Relaxed structures: Sc2GaN3

A uniaxial stress strained Sc2GaN3 along [001]. Positive strain is tensile. The atoms and the rest of the lattice relaxed, so that the only stress is the imposed one.

Sc2GaN3 (I4/mmm), relaxed in PBE (SIESTA):
{"group": "I4/mmm", "cell": {"a": 3.162, "c": 13.337}, "sites": [["Ga", "2b", 0, 0, 0.5], ["N", "2a", 0, 0, 0], ["N", "4e", 0, 0, 0.3351], ["Sc", "4e", 0, 0, 0.1634]]}

Sc2GaN3 (I4/mmm), -1.2% uniaxial strain along [001], relaxed in PBEsol (VASP):
{"group": "I4/mmm", "cell": {"a": 3.137, "c": 12.995}, "sites": [["Ga", "2b", 0, 0, 0.5], ["N", "2a", 0, 0, 0], ["N", "4e", 0, 0, 0.3363], ["Sc", "4e", 0, 0, 0.1634]]}

Sc2GaN3 (I4/mmm), -2.4% uniaxial strain along [001], relaxed in PBEsol (VASP):
{"group": "I4/mmm", "cell": {"a": 3.149, "c": 12.837}, "sites": [["Ga", "2b", 0, 0, 0.5], ["N", "2a", 0, 0, 0], ["N", "4e", 0, 0, 0.3366], ["Sc", "4e", 0, 0, 0.1636]]}

Sc2GaN3 (I4/mmm), -3.6% uniaxial strain along [001], relaxed in PBEsol (VASP):
{"group": "I4/mmm", "cell": {"a": 3.162, "c": 12.68}, "sites": [["Ga", "2b", 0, 0, 0.5], ["N", "2a", 0, 0, 0], ["N", "4e", 0, 0, 0.337], ["Sc", "4e", 0, 0, 0.1637]]}

Sc2GaN3 (I4/mmm), -3.6% uniaxial strain along [001], relaxed in r2SCAN (VASP):
{"group": "I4/mmm", "cell": {"a": 3.185, "c": 12.721}, "sites": [["Ga", "2b", 0, 0, 0.5], ["N", "2a", 0, 0, 0], ["N", "4e", 0, 0, 0.3377], ["Sc", "4e", 0, 0, 0.1633]]}

Sc2GaN3 (I4/mmm), -3.6% uniaxial strain along [001], relaxed in PBE (SIESTA):
{"group": "I4/mmm", "cell": {"a": 3.199, "c": 12.856}, "sites": [["Ga", "2b", 0, 0, 0.5], ["N", "2a", 0, 0, 0], ["N", "4e", 0, 0, 0.3361], ["Sc", "4e", 0, 0, 0.1636]]}

Sc2GaN3 (I4/mmm), -3.6% uniaxial strain along [001], other dimensions held, relaxed in PBEsol (VASP):
{"group": "I4/mmm", "cell": {"a": 3.126, "c": 12.68}, "sites": [["Ga", "2b", 0, 0, 0.5], ["N", "2a", 0, 0, 0], ["N", "4e", 0, 0, 0.3366], ["Sc", "4e", 0, 0, 0.1638]]}
